Relaxed structures: PdPt2Ni

Films of PdPt2Ni with (110) faces were cut to different thicknesses. Each has the bulk's composition, and bare surfaces. Indices refer to the conventional cell of the ordered crystal (Pmmm). On the tetragonal axes of the simpler crystal in which Pd and Ni aren't told apart, (110) is of the type {101}. The in-plane lattice was held at the bulk's, and all atoms relaxed.

The (110) surface of PdPt2Ni (Pmmm), 4.5 Å film, spin-polarized, relaxed in PBE (VASP):
8
Lattice="5.5394 0 0 0 4.694 0 0 0 15.2282" pbc="T T F"
Pd 0 3.084 6.4
Pt 1.418 0.768 6.534
Pt 4.121 0.768 6.534
Ni 2.77 3.066 6.604
Ni 2.77 1.502 8.624
Pt 1.418 3.799 8.694
Pt 4.121 3.799 8.694
Pd 0 1.483 8.828

The (110) surface of PdPt2Ni (Pmmm), 6.7 Å film, spin-polarized, relaxed in PBE (VASP):
12
Lattice="5.5394 0 0 0 4.694 0 0 0 17.4564" pbc="T T F"
Pd 0 3.097 6.399
Pt 1.437 0.759 6.534
Pt 4.102 0.759 6.534
Ni 2.77 3.064 6.627
Pd 0 1.48 8.728
Ni 2.77 1.48 8.728
Pt 1.413 3.827 8.728
Pt 4.126 3.827 8.728
Ni 2.77 4.59 10.829
Pt 1.437 2.201 10.923
Pt 4.102 2.201 10.923
Pd 0 4.558 11.058

The (110) surface of PdPt2Ni (Pmmm), 8.9 Å film, spin-polarized, relaxed in PBE (VASP):
16
Lattice="5.5394 0 0 0 4.694 0 0 0 19.6847" pbc="T T F"
Pd 0 3.068 6.414
Pt 1.438 0.727 6.534
Pt 4.101 0.727 6.534
Ni 2.77 3.043 6.626
Pd 0 1.48 8.725
Pt 1.43 3.814 8.744
Pt 4.11 3.814 8.744
Ni 2.77 1.461 8.76
Pt 1.43 2.234 10.94
Pt 4.11 2.234 10.94
Ni 2.77 4.587 10.925
Pd 0 4.567 10.959
Ni 2.77 3.004 13.058
Pt 1.438 0.627 13.15
Pt 4.101 0.627 13.15
Pd 0 2.98 13.271
